Relaxed structures: CoAl

In CoAl, one Co atom in 16 was replaced by Li or Ge. All runs used one cell of 32 atoms, in which the atoms and the lattice relaxed.

Li substituting for Co in CoAl (Pm-3m), 1 in 16, relaxed in r2SCAN (VASP):
{"group": "Fm-3m", "cell": {"a": 11.319}, "sites": [["Al", "32f", 0.1242, 0.1242, 0.3758], ["Al", "32f", 0.1257, 0.1257, 0.1257], ["Co", "4b", 0, 0, 0.5], ["Co", "8c", 0.25, 0.25, 0.25], ["Co", "24d", 0, 0.25, 0.25], ["Co", "24e", 0, 0, 0.2511], ["Li", "4a", 0, 0, 0]]}

Li substituting for Co in CoAl (Pm-3m), 1 in 16, relaxed in PBEsol (VASP):
{"group": "Fm-3m", "cell": {"a": 11.325}, "sites": [["Al", "32f", 0.1242, 0.1242, 0.3758], ["Al", "32f", 0.1259, 0.1259, 0.1259], ["Co", "4b", 0, 0, 0.5], ["Co", "8c", 0.25, 0.25, 0.25], ["Co", "24d", 0, 0.25, 0.25], ["Co", "24e", 0, 0, 0.2507], ["Li", "4a", 0, 0, 0]]}

Li substituting for Co in CoAl (Pm-3m), 1 in 16, relaxed in BEEF-vdW (VASP):
{"group": "Fm-3m", "cell": {"a": 11.452}, "sites": [["Al", "32f", 0.1242, 0.1242, 0.3758], ["Al", "32f", 0.1257, 0.1257, 0.1257], ["Co", "4b", 0, 0, 0.5], ["Co", "8c", 0.25, 0.25, 0.25], ["Co", "24d", 0, 0.25, 0.25], ["Co", "24e", 0, 0, 0.2506], ["Li", "4a", 0, 0, 0]]}

Ge substituting for Co in CoAl (Pm-3m), 1 in 16, spin-polarized, relaxed in r2SCAN (VASP):
{"group": "Fm-3m", "cell": {"a": 11.409}, "sites": [["Al", "32f", 0.1243, 0.1243, 0.3757], ["Al", "32f", 0.1305, 0.1305, 0.1305], ["Co", "4b", 0, 0, 0.5], ["Co", "8c", 0.25, 0.25, 0.25], ["Co", "24d", 0, 0.25, 0.25], ["Co", "24e", 0, 0, 0.2485], ["Ge", "4a", 0, 0, 0]]}

Ge substituting for Co in CoAl (Pm-3m), 1 in 16, spin-polarized, relaxed in PBEsol (VASP):
{"group": "Fm-3m", "cell": {"a": 11.379}, "sites": [["Al", "32f", 0.1237, 0.1237, 0.3763], ["Al", "32f", 0.1296, 0.1296, 0.1296], ["Co", "4b", 0, 0, 0.5], ["Co", "8c", 0.25, 0.25, 0.25], ["Co", "24d", 0, 0.25, 0.25], ["Co", "24e", 0, 0, 0.249], ["Ge", "4a", 0, 0, 0]]}

Ge substituting for Co in CoAl (Pm-3m), 1 in 16, spin-polarized, relaxed in BEEF-vdW (VASP) (doubtful):
{"group": "Fm-3m", "cell": {"a": 11.515}, "sites": [["Al", "32f", 0.1237, 0.1237, 0.3763], ["Al", "32f", 0.1296, 0.1296, 0.1296], ["Co", "4b", 0, 0, 0.5], ["Co", "8c", 0.25, 0.25, 0.25], ["Co", "24d", 0, 0.25, 0.25], ["Co", "24e", 0, 0, 0.2489], ["Ge", "4a", 0, 0, 0]]}
